Na2CdGeSe3Te (Cm)

Na2CdGeSe3Te was built from Ag2CdGeSe3Te (Cm) by replacing Ag by Na.

We optimised the atoms and lattice with plane-wave r2SCAN in VASP, keeping the symmetry. We then ran G0W0@r2SCAN (VASP) on the result. For comparison we relaxed it with PBEsol (GPAW).

Computing times, on virtual CPUs of a shared AMD EPYC server
Method | k-points | One run
r2SCAN (VASP) | 5×5×5 | not given
PBEsol (GPAW) | 5×5×5 | 2.5 min on 2 CPUs
HSE06 (VASP) | 3×3×3 | not given
G0W0@r2SCAN (VASP) | 3×3×3 | not given
evGW0@PBEsol (VASP) | 2×2×2 | not given
One run is the wall time to compute the 8-atom cell from scratch, at fixed geometry with those k-points, plus any analysis of its bands, orbitals and charges, which differs between methods.

The cell's proportions changed by 34% as it relaxed. The G0W0@r2SCAN k-mesh misses a band edge, which was reached by a step of 0.09 eV along the r2SCAN bands. Spin-orbit coupling is left out of the properties listed below, though the crystal holds Te.

Monoclinic, Cm (No. 8), with a = 8.232 Å, b = 8.263 Å, c = 7.121 Å, β = 110.6°
Ge 2a (0.958, 0, 0.487)
Se 2a (0.808, 0, 0.715), 4b (0.402, 0.274, 0.270)
Na 4b (0.062, 0.233, 0.965)
Cd 2a (0.470, 0, 0.486)
Te 2a (0.275, 0, 0.752)

Na has 3 Se at 2.90 to 2.94 and 2 Te at 3.20 to 3.31 Å; Cd has 3 Se at 2.68 and 1 Te at 2.88 Å; Ge has 3 Se at 2.36 and 1 Te at 2.63 Å.

Property | r2SCAN | G0W0@r2SCAN | PBEsol
Band gap (eV) | 0.97 | 1.93 | 0.48
Formation energy (eV/atom) | −0.752 | n/a | −0.585
Volume per atom (Å³) | 28.33 | n/a | 27.51
Harmonic-mean electron mass (m_e) | 0.194 | n/a | 0.147
Harmonic-mean hole mass (m_e) | n/a | n/a | 0.78

In r2SCAN the gap is indirect; the valence edge is mainly Se p and Te p. The self-consistent evGW0@PBEsol in the program VASP gives a band gap of 1.74 eV.

At 0 K, the machine-learned potential MACE-MPA-0 finds no imaginary vibration in a supercell of 64 atoms.